Relaxed structures: HfZrTi2Se2Te6

In HfZrTi2Se2Te6, every Ti atom was replaced by V, Sn or W. Each began in the structure of HfZrTi2Se2Te6, and the atoms and the lattice relaxed within its symmetry.

HfZrTi2Se2Te6 (Pm), relaxed in rev-vdW-DF2 (VASP):
{"group": "Pm", "cell": {"a": 6.581, "b": 3.784, "c": 13.009, "beta": 90.03}, "sites": [["Hf", "1b", 0.4912, 0.5, 0.5042], ["Se", "1b", 0.1553, 0.5, 0.1179], ["Se", "1b", 0.1584, 0.5, 0.6169], ["Te", "1a", 0.3232, 0, 0.8607], ["Te", "1a", 0.3251, 0, 0.362], ["Te", "1a", 0.6769, 0, 0.6396], ["Te", "1a", 0.6798, 0, 0.1415], ["Te", "1b", 0.8404, 0.5, 0.3709], ["Te", "1b", 0.8426, 0.5, 0.8701], ["Ti", "1a", 0.0074, 0, 0.5057], ["Ti", "1a", 0.0075, 0, 0.006], ["Zr", "1b", 0.4922, 0.5, 0.0046]]}

HfZrSn2Se2Te6 (Pm), held on the lattice of HfZrTi2Se2Te6, relaxed in rev-vdW-DF2 (VASP):
{"group": "Pm", "cell": {"a": 6.581, "b": 3.784, "c": 13.008, "beta": 90.03}, "sites": [["Hf", "1b", 0.4891, 0.5, 0.5036], ["Se", "1b", 0.1827, 0.5, 0.1358], ["Se", "1b", 0.1828, 0.5, 0.6304], ["Sn", "1a", 0.0072, 0, 0.5051], ["Sn", "1a", 0.0092, 0, 0.0091], ["Te", "1a", 0.3407, 0, 0.8495], ["Te", "1a", 0.3451, 0, 0.3558], ["Te", "1a", 0.6548, 0, 0.1409], ["Te", "1a", 0.6589, 0, 0.6438], ["Te", "1b", 0.8226, 0.5, 0.3618], ["Te", "1b", 0.8285, 0.5, 0.8648], ["Zr", "1b", 0.4784, 0.5, 0.9993]]}
